Relaxed structures: Hg7Se2Te5

One point defect at a time was put into Hg7Se2Te5: Se vacancy (site 1 of 2); Hg-on-Te antisite (site 4 of 5); Hg vacancy (site 7 of 7). The perfect cell has 42 atoms. Its lattice was held, and the atoms relaxed.

Hg7Se2Te5 (Cm), relaxed in r2SCAN:
{"group": "Cm", "cell": {"a": 7.924, "b": 4.575, "c": 26.224, "beta": 95.78}, "sites": [["Hg", "2a", 0.0709, 0.5, 0.7122], ["Hg", "2a", 0.1446, 0, 0.4337], ["Hg", "2a", 0.2128, 0.5, 0.1386], ["Hg", "2a", 0.2863, 0, 0.8591], ["Hg", "2a", 0.3602, 0.5, 0.5804], ["Hg", "2a", 0.4287, 0, 0.2861], ["Hg", "2a", 0.497, 0.5, 0.9906], ["Se", "2a", 0.3206, 0, 0.9617], ["Se", "2a", 0.3943, 0.5, 0.6827], ["Te", "2a", 0.0333, 0, 0.1001], ["Te", "2a", 0.107, 0.5, 0.8212], ["Te", "2a", 0.1806, 0, 0.5418], ["Te", "2a", 0.249, 0.5, 0.2473], ["Te", "2a", 0.4648, 0, 0.3945]]}

Hg7Se2Te5 (Cm), relaxed in PBEsol:
{"group": "Cm", "cell": {"a": 7.849, "b": 4.532, "c": 25.994, "beta": 95.78}, "sites": [["Hg", "2a", 0.003, 0, 0.0092], ["Hg", "2a", 0.0713, 0.5, 0.7139], ["Hg", "2a", 0.1399, 0, 0.4197], ["Hg", "2a", 0.2136, 0.5, 0.1408], ["Hg", "2a", 0.2871, 0, 0.8613], ["Hg", "2a", 0.3554, 0.5, 0.5665], ["Hg", "2a", 0.4292, 0, 0.2879], ["Se", "2a", 0.1057, 0, 0.3173], ["Se", "2a", 0.1794, 0.5, 0.0381], ["Te", "2a", 0.0352, 0.5, 0.6056], ["Te", "2a", 0.251, 0, 0.7527], ["Te", "2a", 0.3195, 0.5, 0.4583], ["Te", "2a", 0.393, 0, 0.1789], ["Te", "2a", 0.4666, 0.5, 0.8997]]}

Hg7Se2Te5 (Cm), relaxed in r2SCAN+rVV10:
{"group": "Cm", "cell": {"a": 7.869, "b": 4.543, "c": 26.045, "beta": 95.78}, "sites": [["Hg", "2a", 0.0032, 0, 0.0097], ["Hg", "2a", 0.0713, 0.5, 0.7139], ["Hg", "2a", 0.1398, 0, 0.4194], ["Hg", "2a", 0.2137, 0.5, 0.1409], ["Hg", "2a", 0.2872, 0, 0.8615], ["Hg", "2a", 0.3553, 0.5, 0.5662], ["Hg", "2a", 0.4292, 0, 0.288], ["Se", "2a", 0.1056, 0, 0.317], ["Se", "2a", 0.1794, 0.5, 0.0381], ["Te", "2a", 0.0351, 0.5, 0.6055], ["Te", "2a", 0.251, 0, 0.7529], ["Te", "2a", 0.3194, 0.5, 0.458], ["Te", "2a", 0.393, 0, 0.1789], ["Te", "2a", 0.4668, 0.5, 0.9001]]}

A neutral Se vacancy (site 1 of 2) in Hg7Se2Te5 (Cm), 42-atom cell, relaxed in r2SCAN:
41
Lattice="0 7.9244 0 6.8627 -3.9622 0 -2.2876 -1.3207 -26.0904" pbc="T T T"
Hg 2.259 -1.335 -25.861
Hg -0.027 2.624 -25.861
Hg 4.54 2.621 -25.832
Se -0.033 -0.019 -25.033
Se 4.548 -0.018 -25.029
Se 2.259 3.947 -25.029
Hg 4.53 -0.2 -22.403
Hg 0.107 0.062 -22.408
Hg 2.091 4.023 -22.403
Te 4.531 -2.773 -21.33
Te 2.334 1.347 -21.324
Te -0.136 5.31 -21.33
Hg 4.516 -1.972 -18.664
Hg 1.548 0.893 -18.693
Hg 0.551 4.897 -18.664
Se 2.232 -1.353 -17.503
Se -0.055 2.61 -17.503
Hg 4.911 2.835 -17.222
Hg 2.335 -1.311 -14.336
Hg 0.032 2.677 -14.336
Te -0.183 -0.106 -14.162
Te 4.612 0.31 -14.195
Te 2.574 3.839 -14.195
Hg -0.018 -0.01 -11.356
Hg 4.608 0.09 -11.392
Hg 2.382 3.946 -11.392
Te 4.604 -2.572 -10.302
Te 2.286 1.32 -10.295
Te 0.074 5.273 -10.302
Hg 4.584 -2.616 -7.497
Hg 2.291 1.323 -7.488
Hg 0.026 5.278 -7.497
Te 4.591 2.651 -6.468
Te 2.296 -1.313 -6.425
Te 0.011 2.645 -6.425
Hg 4.577 2.643 -3.664
Hg 2.277 -1.322 -3.615
Hg -0.007 2.633 -3.615
Te -0.013 -0.007 -2.565
Te 4.568 0.005 -2.588
Te 2.288 3.953 -2.588

A neutral Se vacancy (site 1 of 2) in Hg7Se2Te5 (Cm), 42-atom cell, relaxed in PBEsol:
41
Lattice="0 7.8493 0 6.7977 -3.9247 0 -2.2659 -1.3082 -25.8617" pbc="T T T"
Hg 2.228 -1.33 -25.624
Hg -0.038 2.595 -25.624
Hg 4.481 2.587 -25.607
Se -0.047 -0.027 -24.822
Se 4.492 -0.026 -24.804
Se 2.224 3.904 -24.804
Hg 4.47 -0.168 -22.181
Hg 0.04 0.023 -22.205
Hg 2.09 3.955 -22.181
Te 4.468 -2.74 -21.129
Te 2.265 1.308 -21.14
Te -0.139 5.24 -21.129
Hg 1.522 0.879 -18.513
Hg 4.463 -2.081 -18.44
Hg 0.429 4.905 -18.44
Se 2.201 -1.351 -17.313
Se -0.07 2.581 -17.313
Hg 5.092 2.94 -16.921
Hg 2.348 -1.289 -14.289
Hg 0.057 2.678 -14.289
Te -0.17 -0.098 -14.057
Te 4.594 0.359 -14.098
Te 2.608 3.799 -14.098
Hg -0.007 -0.004 -11.263
Hg 4.57 0.076 -11.315
Hg 2.351 3.92 -11.315
Te 4.561 -2.548 -10.232
Te 2.273 1.312 -10.23
Te 0.074 5.224 -10.232
Hg 4.542 -2.591 -7.441
Hg 2.271 1.311 -7.441
Hg 0.028 5.229 -7.441
Te 2.276 -1.299 -6.383
Te 0.013 2.62 -6.383
Te 4.547 2.625 -6.425
Hg 2.253 -1.313 -3.589
Hg -0.011 2.608 -3.589
Hg 4.526 2.613 -3.635
Te -0.019 -0.011 -2.555
Te 4.52 0.002 -2.569
Te 2.261 3.913 -2.569

A neutral Hg-on-Te antisite (site 4 of 5) in Hg7Se2Te5 (Cm), 42-atom cell, relaxed in r2SCAN:
42
Lattice="0 7.9244 0 6.8627 -3.9622 0 -2.2876 -1.3207 -26.0904" pbc="T T T"
Hg 2.292 -1.318 -25.842
Hg -0.002 2.643 -25.84
Hg 4.575 2.639 -25.84
Se -0.002 0 -25.132
Se 4.576 0 -25.123
Se 2.286 3.961 -25.132
Hg -0.003 0 -22.45
Hg 2.286 3.96 -22.45
Hg 4.576 0 -22.433
Te 4.572 -2.648 -21.453
Te 2.281 1.321 -21.453
Te 0.004 5.285 -21.454
Hg 4.573 -2.639 -18.612
Hg 2.289 1.317 -18.612
Hg -0.002 5.282 -18.612
Se 2.301 -1.313 -17.822
Se -0.019 2.649 -17.824
Se 4.572 2.621 -17.824
Hg 2.343 -1.289 -15.156
Hg 4.576 2.599 -15.163
Hg -0.036 2.664 -15.163
Te 0.002 -0.002 -14.172
Te 2.287 3.965 -14.172
Hg 4.584 0.005 -13.943
Hg -0.001 0.001 -11.376
Hg 2.288 3.961 -11.376
Hg 4.578 0.002 -11.006
Te 4.575 -2.693 -10.289
Te 2.243 1.346 -10.289
Te 0.047 5.31 -10.287
Hg 4.574 -2.662 -7.43
Hg 2.269 1.33 -7.43
Hg 0.016 5.292 -7.426
Te 2.3 -1.314 -6.452
Te -0.015 2.648 -6.451
Te 4.573 2.625 -6.451
Hg 2.287 -1.321 -3.6
Hg 0 2.642 -3.598
Hg 4.575 2.641 -3.598
Te -0.001 -0.001 -2.622
Te 4.574 -0.001 -2.62
Te 2.287 3.962 -2.622

A neutral Hg-on-Te antisite (site 4 of 5) in Hg7Se2Te5 (Cm), 42-atom cell, relaxed in PBEsol:
42
Lattice="0 7.8493 0 6.7977 -3.9247 0 -2.2659 -1.3082 -25.8617" pbc="T T T"
Hg 2.271 -1.305 -25.619
Hg -0.001 2.618 -25.614
Hg 4.533 2.614 -25.614
Se 0 0 -24.916
Se 4.533 0.001 -24.907
Se 2.266 3.924 -24.916
Hg -0.002 0.001 -22.255
Hg 2.266 3.923 -22.255
Hg 4.533 0.001 -22.239
Te 4.529 -2.622 -21.26
Te 2.26 1.309 -21.26
Te 0.005 5.236 -21.261
Hg 4.53 -2.612 -18.442
Hg 2.269 1.305 -18.442
Hg -0.004 5.231 -18.443
Se 2.277 -1.302 -17.661
Se -0.015 2.623 -17.666
Se 4.53 2.6 -17.666
Hg 2.302 -1.287 -15.018
Hg -0.032 2.641 -15.025
Hg 4.537 2.577 -15.025
Te 0.001 0.003 -14.037
Te 2.269 3.924 -14.037
Hg 4.532 0 -13.838
Hg 0 -0.001 -11.263
Hg 2.265 3.925 -11.263
Hg 4.531 -0.001 -10.943
Te 4.531 -2.664 -10.196
Te 2.224 1.332 -10.196
Te 0.04 5.256 -10.196
Hg 4.531 -2.629 -7.371
Hg 2.255 1.314 -7.371
Hg 0.009 5.238 -7.369
Te 2.274 -1.303 -6.396
Te -0.011 2.621 -6.394
Te 4.53 2.605 -6.394
Hg 2.266 -1.308 -3.576
Hg 0.001 2.617 -3.573
Hg 4.533 2.617 -3.573
Te 0 0 -2.598
Te 4.531 -0.001 -2.6
Te 2.266 3.925 -2.598

A neutral Hg vacancy (site 7 of 7) in Hg7Se2Te5 (Cm), 42-atom cell, relaxed in r2SCAN:
41
Lattice="0 7.9244 0 6.8627 -3.9622 0 -2.2876 -1.3207 -26.0904" pbc="T T T"
Hg 2.361 -1.279 -25.641
Hg 4.577 2.553 -25.64
Hg -0.075 2.687 -25.64
Se -0.001 0.001 -25.027
Se 2.288 3.961 -25.027
Se 4.574 -0.001 -24.843
Hg 0.002 -0.001 -22.208
Hg 2.288 3.965 -22.208
Te 4.577 -2.386 -21.591
Te 2.51 1.194 -21.591
Te -0.221 5.156 -21.588
Hg 4.58 -2.763 -18.83
Hg 2.184 1.386 -18.83
Hg 0.11 5.346 -18.827
Se 2.313 -1.306 -17.898
Se 4.577 2.615 -17.897
Se -0.022 2.656 -17.897
Hg 2.271 -1.33 -15.265
Hg 0.011 2.633 -15.263
Hg 4.573 2.656 -15.263
Te -0.002 -0.001 -14.173
Te 4.573 -0.001 -14.202
Te 2.286 3.961 -14.173
Hg 0 -0.001 -11.351
Hg 4.576 0.001 -11.387
Hg 2.286 3.963 -11.351
Te 4.575 -2.636 -10.294
Te 2.292 1.317 -10.294
Te -0.006 5.28 -10.291
Hg 4.575 -2.639 -7.448
Hg 2.29 1.32 -7.448
Hg -0.002 5.282 -7.443
Te 2.287 -1.321 -6.405
Te 0.001 2.639 -6.405
Te 4.574 2.644 -6.405
Hg 2.281 -1.324 -3.524
Hg -0.001 2.647 -3.524
Hg 4.579 2.638 -3.524
Te -0.001 0.001 -2.523
Te 4.573 -0.001 -2.524
Te 2.288 3.961 -2.523

A neutral Hg vacancy (site 7 of 7) in Hg7Se2Te5 (Cm), 42-atom cell, relaxed in PBEsol:
41
Lattice="0 7.8493 0 6.7977 -3.9247 0 -2.2659 -1.3082 -25.8617" pbc="T T T"
Hg 2.347 -1.261 -25.418
Hg 4.532 2.518 -25.418
Hg -0.085 2.666 -25.418
Se -0.001 0 -24.808
Se 2.265 3.923 -24.808
Se 4.53 -0.001 -24.551
Hg 0.002 -0.001 -22.026
Hg 2.266 3.927 -22.026
Te 4.533 -2.331 -21.424
Te 2.514 1.167 -21.424
Te -0.247 5.09 -21.421
Hg 4.535 -2.694 -18.671
Hg 2.201 1.35 -18.671
Hg 0.07 5.273 -18.667
Se 2.277 -1.302 -17.757
Se -0.008 2.623 -17.756
Se 4.533 2.606 -17.756
Hg 2.254 -1.315 -15.137
Hg 0.01 2.61 -15.135
Hg 4.531 2.628 -15.135
Te -0.001 -0.001 -14.054
Te 4.531 -0.001 -14.08
Te 2.265 3.924 -14.054
Hg 0.001 -0.001 -11.253
Hg 4.534 0.001 -11.282
Hg 2.265 3.926 -11.253
Te 4.532 -2.611 -10.202
Te 2.27 1.306 -10.202
Te -0.004 5.23 -10.197
Hg 4.532 -2.614 -7.38
Hg 2.268 1.307 -7.38
Hg -0.002 5.232 -7.372
Te 2.266 -1.308 -6.339
Te 0.001 2.613 -6.339
Te 4.53 2.619 -6.339
Hg 2.263 -1.31 -3.489
Hg -0.001 2.618 -3.489
Hg 4.533 2.615 -3.489
Te -0.001 -0.002 -2.483
Te 4.532 0 -2.484
Te 2.263 3.925 -2.483

A neutral Hg vacancy (site 7 of 7) in Hg7Se2Te5 (Cm), 42-atom cell, relaxed in r2SCAN+rVV10:
41
Lattice="0 7.869 0 6.8148 -3.9345 0 -2.2716 -1.3115 -25.9122" pbc="T T T"
Hg 2.349 -1.267 -25.44
Hg 4.543 2.528 -25.438
Hg -0.082 2.671 -25.438
Se -0.002 0 -24.856
Se 2.27 3.933 -24.856
Se 4.54 -0.002 -24.61
Hg 0.003 -0.001 -22.044
Hg 2.272 3.938 -22.044
Te 4.545 -2.332 -21.474
Te 2.525 1.168 -21.474
Te -0.253 5.1 -21.472
Hg 4.547 -2.74 -18.727
Hg 2.172 1.374 -18.727
Hg 0.105 5.307 -18.725
Se 2.298 -1.296 -17.802
Se -0.022 2.637 -17.801
Se 4.545 2.597 -17.801
Hg 2.254 -1.322 -15.182
Hg 0.015 2.613 -15.179
Hg 4.542 2.641 -15.179
Te -0.001 -0.001 -14.083
Te 4.542 -0.001 -14.12
Te 2.27 3.934 -14.083
Hg 0 -0.002 -11.276
Hg 4.546 0.001 -11.323
Hg 2.27 3.936 -11.276
Te 4.543 -2.615 -10.222
Te 2.279 1.307 -10.222
Te -0.007 5.242 -10.215
Hg 4.543 -2.62 -7.394
Hg 2.274 1.31 -7.394
Hg -0.002 5.245 -7.384
Te 2.272 -1.312 -6.345
Te 0.001 2.619 -6.345
Te 4.541 2.626 -6.345
Hg 2.268 -1.314 -3.487
Hg 0 2.624 -3.487
Hg 4.544 2.622 -3.487
Te -0.001 -0.002 -2.478
Te 4.544 0 -2.48
Te 2.269 3.935 -2.478
